Relaxed structures: Sb2WO6

Biaxial strain was applied to Sb2WO6 in the (001) plane. Positive strain is tensile. Indices refer to the conventional cell of the ordered crystal (Aea2). The atoms and the rest of the lattice relaxed, so that the only stress is the imposed one.

Sb2WO6 (Aea2), -1% biaxial strain in the (001) plane, relaxed in LDA:
{"group": "Aea2", "cell": {"a": 5.237, "b": 16.404, "c": 5.4}, "sites": [["O", "8b", 0.0945, 0.3911, 0.5669], ["O", "8b", 0.1981, 0.2595, 0.2485], ["O", "8b", 0.2486, 0.0223, 0.2902], ["Sb", "8b", 0.0385, 0.3271, 0.9361], ["W", "4a", 0, 0, 0.0065]]}

Sb2WO6 (Aea2), -2% biaxial strain in the (001) plane, relaxed in LDA:
{"group": "Aea2", "cell": {"a": 5.184, "b": 16.238, "c": 5.439}, "sites": [["O", "8b", 0.0906, 0.3899, 0.5676], ["O", "8b", 0.2001, 0.2588, 0.2481], ["O", "8b", 0.2473, 0.0218, 0.2904], ["Sb", "8b", 0.0357, 0.3273, 0.9358], ["W", "4a", 0, 0, 0.0062]]}

Sb2WO6 (Aea2), -3% biaxial strain in the (001) plane, relaxed in LDA:
{"group": "Aea2", "cell": {"a": 5.131, "b": 16.072, "c": 5.478}, "sites": [["O", "8b", 0.0861, 0.3886, 0.5677], ["O", "8b", 0.2021, 0.2581, 0.2479], ["O", "8b", 0.2461, 0.0212, 0.2903], ["Sb", "8b", 0.0331, 0.3275, 0.936], ["W", "4a", 0, 0, 0.0061]]}

Sb2WO6 (Aea2), -3% biaxial strain in the (001) plane, other dimensions held, relaxed in LDA:
{"group": "Aea2", "cell": {"a": 5.131, "b": 16.072, "c": 5.367}, "sites": [["O", "8b", 0.0916, 0.3888, 0.5637], ["O", "8b", 0.2056, 0.2577, 0.2482], ["O", "8b", 0.2458, 0.0232, 0.286], ["Sb", "8b", 0.0315, 0.3277, 0.9448], ["W", "4a", 0, 0, 0.0046]]}
